Relaxed structures: TiW2

In TiW2, every W atom was replaced by Mo or Pd. Each began in the structure of TiW2, and the atoms and the lattice relaxed within its symmetry.

TiW2 (I4/mmm), relaxed in r2SCAN+rVV10 (VASP):
{"group": "I4/mmm", "cell": {"a": 3.162, "c": 9.539}, "sites": [["Ti", "2a", 0, 0, 0], ["W", "4e", 0, 0, 0.3272]]}

TiMo2 (I4/mmm), relaxed in r2SCAN+rVV10 (VASP):
{"group": "I4/mmm", "cell": {"a": 3.133, "c": 9.573}, "sites": [["Mo", "4e", 0, 0, 0.3265], ["Ti", "2a", 0, 0, 0]]}
